Relaxed structures: Ba4Zr3O10

In Ba4Zr3O10, every Ba atom was replaced by Ca or Pb. Each began in the structure of Ba4Zr3O10, and the atoms and the lattice relaxed within its symmetry.

Ba4Zr3O10 (I4/mmm), relaxed in HSE06 (VASP):
{"group": "I4/mmm", "cell": {"a": 4.193, "c": 30.161}, "sites": [["Ba", "4e", 0, 0, 0.2963], ["Ba", "4e", 0, 0, 0.4311], ["O", "4c", 0, 0.5, 0], ["O", "4e", 0, 0, 0.0695], ["O", "4e", 0, 0, 0.2089], ["O", "8g", 0, 0.5, 0.1391], ["Zr", "2a", 0, 0, 0], ["Zr", "4e", 0, 0, 0.1399]]}

Pb4Zr3O10 (I4/mmm), unstable to distortion according to a learned potential, relaxed in HSE06 (VASP):
{"group": "I4/mmm", "cell": {"a": 4.149, "c": 29.308}, "sites": [["O", "4c", 0, 0.5, 0], ["O", "4e", 0, 0, 0.0709], ["O", "4e", 0, 0, 0.2139], ["O", "8g", 0, 0.5, 0.1404], ["Pb", "4e", 0, 0, 0.2933], ["Pb", "4e", 0, 0, 0.4297], ["Zr", "2a", 0, 0, 0], ["Zr", "4e", 0, 0, 0.1417]]}

Pb4Zr3O10 (I4/mmm), unstable to distortion according to a learned potential, relaxed in PBEsol (Quantum ESPRESSO):
{"group": "I4/mmm", "cell": {"a": 4.139, "c": 29.185}, "sites": [["O", "4c", 0, 0.5, 0], ["O", "4e", 0, 0, 0.071], ["O", "4e", 0, 0, 0.2142], ["O", "8g", 0, 0.5, 0.1403], ["Pb", "4e", 0, 0, 0.2938], ["Pb", "4e", 0, 0, 0.4298], ["Zr", "2a", 0, 0, 0], ["Zr", "4e", 0, 0, 0.142]]}

Pb4Zr3O10 (I4/mmm), held on the lattice of Ba4Zr3O10, relaxed in HSE06 (VASP):
{"group": "I4/mmm", "cell": {"a": 4.193, "c": 30.162}, "sites": [["O", "4c", 0, 0.5, 0], ["O", "4e", 0, 0, 0.0705], ["O", "4e", 0, 0, 0.2125], ["O", "8g", 0, 0.5, 0.1401], ["Pb", "4e", 0, 0, 0.2926], ["Pb", "4e", 0, 0, 0.4298], ["Zr", "2a", 0, 0, 0], ["Zr", "4e", 0, 0, 0.1409]]}

Pb4Zr3O10 (I4/mmm), held on the lattice of Ba4Zr3O10, relaxed in PBEsol (Quantum ESPRESSO):
{"group": "I4/mmm", "cell": {"a": 4.184, "c": 30.087}, "sites": [["O", "4c", 0, 0.5, 0], ["O", "4e", 0, 0, 0.0706], ["O", "4e", 0, 0, 0.2127], ["O", "8g", 0, 0.5, 0.1402], ["Pb", "4e", 0, 0, 0.2929], ["Pb", "4e", 0, 0, 0.4298], ["Zr", "2a", 0, 0, 0], ["Zr", "4e", 0, 0, 0.1411]]}

Pb4Zr3O10 (I4/mmm), held on the lattice of Ba4Zr3O10, relaxed in r2SCAN (VASP):
{"group": "I4/mmm", "cell": {"a": 4.206, "c": 30.258}, "sites": [["O", "4c", 0, 0.5, 0], ["O", "4e", 0, 0, 0.0705], ["O", "4e", 0, 0, 0.2125], ["O", "8g", 0, 0.5, 0.14], ["Pb", "4e", 0, 0, 0.2926], ["Pb", "4e", 0, 0, 0.4298], ["Zr", "2a", 0, 0, 0], ["Zr", "4e", 0, 0, 0.1409]]}
